Relaxed structures: NbVO5

One point defect at a time was put into NbVO5: V-on-Nb antisite; V interstitial. The perfect cell has 28 atoms. Its lattice was held, and the atoms relaxed.

NbVO5 (P1), relaxed in PBE (VASP):
28
Lattice="-6.1369 1.8631 -4.1052 6.2403 -1.8631 -4.0916 -6.1886 -5.5894 -0.0068" pbc="T T T"
O -4.325 -5.59 -6.111
O -1.758 -3.726 -6.097
O -4.325 -1.863 -6.111
O -1.758 0 -6.097
V -1.757 -3.726 -4.494
V -7.946 -1.863 -4.501
V 4.432 -1.863 -4.487
V -1.757 0 -4.494
O -2.164 -5.589 -4.13
O -8.352 -3.726 -4.136
O -3.79 -3.726 -4.095
O -0.04 -3.727 -4.098
O 4.025 -3.726 -4.123
O -9.978 -1.863 -4.101
O -6.228 -1.863 -4.105
O -2.164 -1.863 -4.13
O 2.399 -1.863 -4.088
O 6.149 -1.863 -4.092
O -3.79 0 -4.095
O -0.04 0 -4.098
Nb -4.318 -5.59 -3.783
Nb -10.507 -3.726 -3.79
Nb 1.871 -3.726 -3.776
Nb -4.318 -1.863 -3.783
O -4.377 -5.59 -2.013
O -1.81 -3.726 -1.999
O -4.377 -1.863 -2.013
O -1.81 0 -1.999

A neutral V-on-Nb antisite in NbVO5 (P1), 28-atom cell, relaxed in PBE (VASP):
28
Lattice="-6.1369 1.8631 -4.1052 6.2403 -1.8631 -4.0916 -6.1886 -5.5894 -0.0068" pbc="T T T"
O 0.12 -0.013 -8.153
O -4.261 -5.589 -6.256
O -1.773 -3.725 -6.082
O -4.329 -1.861 -6.125
O -1.778 0.017 -6.113
V -1.768 -3.72 -4.48
V -7.972 -1.893 -4.496
V -1.77 0.023 -4.506
V 4.499 -1.872 -4.428
O -2.147 -5.595 -4.113
O -8.395 -3.735 -4.122
O -3.802 -3.722 -4.1
O -0.05 -3.692 -4.095
O 4.02 -3.75 -4.104
O -10.03 -1.928 -4.101
O -6.248 -1.895 -4.114
O 2.409 -1.869 -4.104
O -2.196 -1.822 -4.131
O -0.032 0.016 -4.145
O -3.842 0.068 -4.091
Nb 1.874 -3.756 -3.79
V -10.499 -3.728 -3.786
Nb -4.332 -1.824 -3.796
Nb -4.312 -5.597 -3.747
O -4.38 -5.598 -2.005
O -1.842 -3.739 -1.996
O -4.385 -1.855 -2.025
O -1.732 -0.011 -1.937

A neutral V interstitial in NbVO5 (P1), 28-atom cell, spin-polarized, relaxed in PBE (VASP):
29
Lattice="-6.1369 1.8631 -4.1052 6.2403 -1.8631 -4.0916 -6.1886 -5.5894 -0.0068" pbc="T T T"
O -0.012 -0.075 -8.061
O -1.99 -3.722 -6.24
O -1.913 -0.001 -6.223
O -4.247 -5.645 -6.119
O -4.541 -1.874 -6.132
V -1.934 -3.793 -4.562
V -1.871 0.079 -4.525
O -0.079 -3.757 -4.323
O -8.262 -3.728 -4.197
O -3.905 -3.7 -4.176
O 3.877 -3.716 -4.165
Nb -4.509 -1.852 -4.166
O -3.85 -0.023 -4.191
O -0.07 0.031 -4.17
O -2.141 -5.58 -4.123
O -10.16 -1.874 -4.13
O 2.222 -1.873 -4.074
V -8.125 -1.941 -4.012
O -2.11 -1.884 -3.995
V 4.301 -1.782 -3.961
Nb 1.678 -3.729 -3.896
O -6.256 -1.785 -3.875
Nb -4.466 -5.585 -3.814
Nb -10.635 -3.755 -3.807
O -4.12 -1.857 -2.108
V -2.326 -1.851 -2.108
O -4.438 -5.558 -2.028
O -1.692 -3.455 -1.873
O -1.752 -0.24 -1.905
